Computed properties of Mg5S2SeTe2 (I-4m2)

Mg5S2SeTe2 was built from Zn5S2SeTe2 (I-4m2; itself made from Zn5S4Se by substitution) by replacing Zn by Mg.

We optimised the atoms and lattice with plane-wave PBE in VASP, keeping the symmetry. We then ran r2SCAN+D4 (VASP) on the result.

Computing times, on virtual CPUs of a shared server
Method | k-points | One run
PBE (VASP) | 6×6×6 | 2.9 min on 1 CPU
r2SCAN+D4 (VASP) | 6×6×6 | 7.9 min on 2 CPUs
One run is the wall time to compute the 10-atom cell from scratch, at fixed geometry with those k-points, plus any analysis of its bands, orbitals and charges, which differs between methods.

Spin-orbit coupling is left out of the properties listed below, though the crystal holds Te. The formation energy's elemental references include the S8 molecule. In PBE, the valence edge lies off the points of symmetry and was only roughly located, which at times puts the hole mass 10% or more off.

The crystal is tetragonal (I-4m2). Its primitive cell in JSON:
{"lattice_angstrom": [[0.0, -4.3227, 0.0], [-4.3227, 0.0, 0.0], [2.1614, -2.1614, -14.9533]], "species": ["S", "S", "Mg", "Mg", "Mg", "Mg", "Mg", "Se", "Te", "Te"], "fractional": [[0.6592, 0.8408, 0.6815], [0.8408, 0.6592, 0.3185], [0.2981, 0.7019, 0.4038], [0.7019, 0.2981, 0.5962], [0.1162, 0.8838, 0.7677], [0.5, 0.5, 0.0], [0.8838, 0.1162, 0.2323], [0.25, 0.25, 0.5], [0.0581, 0.4419, 0.8837], [0.4419, 0.0581, 0.1163]]}

At 0 K, PBE finds no imaginary vibration at the zone centre.

Band gap (eV): PBE gives 1.86, r2SCAN+D4 gives 2.41
Formation energy (eV/atom): PBE gives −1.134
Volume per atom (Å³): PBE gives 27.94
Mean static permittivity: PBE gives 7.6
Bulk modulus (GPa): PBE gives 44
Harmonic-mean electron mass (m_e): PBE gives 0.225
Harmonic-mean hole mass (m_e): PBE gives 0.75

In PBE the gap is indirect; the valence edge is mainly Te p.